Relaxed structures: TiTaC2

In TiTaC2, one C atom in 16 was replaced by N, O or Si. All runs used one cell of 32 atoms, in which the atoms and the lattice relaxed.

TiTaC2 (I41/amd), relaxed in r2SCAN:
{"group": "I4_1/amd", "origin": 2, "cell": {"a": 4.4, "c": 8.799}, "sites": [["C", "8e", 0, 0.25, 0.1233], ["Ta", "4b", 0, 0.25, 0.375], ["Ti", "4a", 0, 0.25, 0.875]]}

N substituting for C in TiTaC2 (I41/amd), 1 in 16, relaxed in r2SCAN:
32
Lattice="4.3936 -4.3916 0 -4.3936 -4.3916 0 0 4.3916 -8.798" pbc="T T T"
C 0 -2.196 -8.782
Ta 2.197 -2.162 -8.794
Ti 0.008 0 -8.795
Ti 4.386 0 -8.795
C 0 2.196 -8.782
Ta 2.197 2.162 -8.794
C 0.007 -4.392 -6.622
C -2.197 -2.19 -6.589
Ti 0 -2.196 -6.598
C 2.197 -2.202 -6.589
Ta -2.197 0 -6.563
C -0.007 0 -6.622
Ta 2.197 0 -6.576
Ti 0 2.196 -6.598
C -2.197 -4.392 -4.374
Ta 0 -4.392 -4.401
C 2.197 -4.392 -4.385
Ti -2.197 -2.197 -4.403
C 0 -2.196 -4.415
Ti 2.197 -2.194 -4.403
Ta 0 0 -4.401
C 0 2.196 -4.415
Ta 0 -6.587 -2.198
Ti -2.197 -4.392 -2.244
C -0.008 -4.392 -2.177
Ti 2.197 -4.392 -2.229
C -2.197 -2.202 -2.207
Ta 0 -2.196 -2.198
C 2.197 -2.189 -2.207
C 0.008 0 -2.177
N -2.197 -4.392 -0.011
C 2.197 -4.392 -0.018

N substituting for C in TiTaC2 (I41/amd), 1 in 16, relaxed in PBEsol:
32
Lattice="4.3681 -4.3655 0 -4.3681 -4.3655 0 0 4.3655 -8.7386" pbc="T T T"
C 0 -2.183 -8.719
Ta 2.184 -2.159 -8.735
Ti 0.01 0 -8.736
Ti 4.358 0 -8.736
C 0 2.183 -8.719
Ta 2.184 2.159 -8.735
C 0.005 -4.365 -6.581
Ti 0 -2.183 -6.552
C -0.005 0 -6.581
Ti 0 2.183 -6.552
C -2.184 -2.178 -6.54
C 2.184 -2.188 -6.54
Ta -2.184 0 -6.526
Ta 2.184 0 -6.536
Ta 0 -4.365 -4.371
C 2.184 -4.365 -4.351
Ti -2.184 -2.184 -4.373
C 0 -2.183 -4.389
Ti 2.184 -2.182 -4.373
Ta 0 0 -4.371
C 0 2.183 -4.389
C -2.184 -4.365 -4.342
Ta 0 -6.548 -2.185
Ti -2.184 -4.365 -2.219
C -0.007 -4.365 -2.159
Ti 2.184 -4.365 -2.208
C -2.184 -2.188 -2.197
Ta 0 -2.183 -2.185
C 2.184 -2.177 -2.197
C 0.007 0 -2.159
N -2.184 -4.365 -0.017
C 2.184 -4.365 -0.022

O substituting for C in TiTaC2 (I41/amd), 1 in 16, relaxed in r2SCAN:
32
Lattice="4.4007 -4.4027 0 -4.4007 -4.4027 0 0 4.4027 -8.7935" pbc="T T T"
C 0 -2.201 -8.775
Ta 2.2 -2.09 -8.789
Ti 0.081 0 -8.791
Ti 4.32 0 -8.791
Ta 2.2 2.09 -8.789
C 0 2.201 -8.775
C 0.015 -4.403 -6.621
C -2.2 -2.186 -6.591
Ti 0 -2.201 -6.613
C 2.2 -2.217 -6.591
C -0.015 0 -6.621
Ta 2.2 0 -6.55
Ti 0 2.201 -6.613
Ta -2.2 0 -6.507
C -2.2 -4.403 -4.369
Ta -0.004 -4.403 -4.398
C 2.2 -4.403 -4.389
Ti -2.2 -2.206 -4.401
C 0 -2.201 -4.41
Ti 2.2 -2.197 -4.401
Ta 0.004 0 -4.398
C 0 2.201 -4.41
Ti -2.2 -4.403 -2.304
Ti 2.2 -4.403 -2.253
Ta 0 -6.604 -2.179
C -0.015 -4.403 -2.173
C -2.2 -2.216 -2.2
Ta 0 -2.201 -2.179
C 2.2 -2.187 -2.2
C 0.015 0 -2.173
O -2.2 -4.403 -0.009
C 2.2 -4.403 -0.018

O substituting for C in TiTaC2 (I41/amd), 1 in 16, relaxed in PBEsol:
32
Lattice="4.3753 -4.375 0 -4.3753 -4.375 0 0 4.375 -8.735" pbc="T T T"
C 0 -2.187 -8.713
Ta 2.188 -2.09 -8.731
Ti 0.078 0 -8.732
Ti 4.298 0 -8.732
Ta 2.188 2.09 -8.731
C 0 2.187 -8.713
C 0.013 -4.375 -6.58
Ti 0 -2.187 -6.566
C -0.013 0 -6.58
Ti 0 2.187 -6.566
C -2.188 -2.174 -6.541
C 2.188 -2.201 -6.541
Ta -2.188 0 -6.471
Ta 2.188 0 -6.515
Ta -0.003 -4.375 -4.369
C 2.188 -4.375 -4.354
Ti -2.188 -2.191 -4.371
C 0 -2.187 -4.385
Ti 2.188 -2.184 -4.371
Ta 0.003 0 -4.369
C 0 2.187 -4.385
C -2.188 -4.375 -4.338
Ti -2.188 -4.375 -2.281
Ta 0 -6.562 -2.167
C -0.014 -4.375 -2.155
Ti 2.188 -4.375 -2.229
C -2.188 -2.201 -2.191
Ta 0 -2.187 -2.167
C 2.188 -2.174 -2.191
C 0.014 0 -2.155
O -2.188 -4.375 -0.016
C 2.188 -4.375 -0.021

Si substituting for C in TiTaC2 (I41/amd), 1 in 16, relaxed in r2SCAN:
32
Lattice="4.4359 -4.4596 0 -4.4359 -4.4596 0 0 4.4596 -8.892" pbc="T T T"
C 0 -2.23 -8.877
Ta 2.218 -2.094 -8.872
Ti 0.115 0 -8.875
Ti 4.321 0 -8.875
Ta 2.218 2.094 -8.872
C 0 2.23 -8.877
C -0.001 -4.46 -6.664
Ti 0 -2.23 -6.65
C 0.001 0 -6.664
Ti 0 2.23 -6.65
C -2.218 -2.233 -6.634
C 2.218 -2.226 -6.634
Ta 2.218 0 -6.614
Ta -2.218 0 -6.535
Ti -2.218 -2.229 -4.451
C 0 -2.23 -4.452
Ti 2.218 -2.231 -4.451
C 2.218 0 -4.464
C 0 2.23 -4.452
Ta 0.003 -4.46 -4.448
C 2.218 -4.46 -4.399
Ta -0.003 0 -4.448
Ti -2.218 -4.46 -2.425
Ti 2.218 -4.46 -2.272
Ta 0 -6.689 -2.232
C 0.003 -4.46 -2.225
C -2.218 -2.22 -2.248
Ta 0 -2.23 -2.232
C 2.218 -2.24 -2.248
C -0.003 0 -2.225
Si -2.218 -4.46 -0.076
C 2.218 -4.46 -0.012

Si substituting for C in TiTaC2 (I41/amd), 1 in 16, relaxed in PBEsol:
32
Lattice="4.4092 -4.4321 0 -4.4092 -4.4321 0 0 4.4321 -8.8302" pbc="T T T"
C 0 -2.216 -8.81
Ta 2.205 -2.078 -8.812
Ti 0.119 0 -8.815
Ti 4.29 0 -8.815
Ta 2.205 2.078 -8.812
C 0 2.216 -8.81
C 0.001 -4.432 -6.623
C -2.205 -2.218 -6.587
Ti 0 -2.216 -6.609
C 2.205 -2.214 -6.587
C -0.001 0 -6.623
Ta 2.205 0 -6.574
Ti 0 2.216 -6.609
Ta -2.205 0 -6.486
Ta 0.002 -4.432 -4.415
C 2.205 -4.432 -4.362
Ti -2.205 -2.215 -4.418
C 0 -2.216 -4.425
Ti 2.205 -2.218 -4.418
Ta -0.002 0 -4.415
C 2.205 0 -4.435
C 0 2.216 -4.425
Ti -2.205 -4.432 -2.414
Ta 0 -6.648 -2.211
C 0 -4.432 -2.202
Ti 2.205 -4.432 -2.248
C -2.205 -2.209 -2.234
Ta 0 -2.216 -2.211
C 2.205 -2.223 -2.234
C 0 0 -2.202
Si -2.205 -4.432 -0.083
C 2.205 -4.432 -0.016
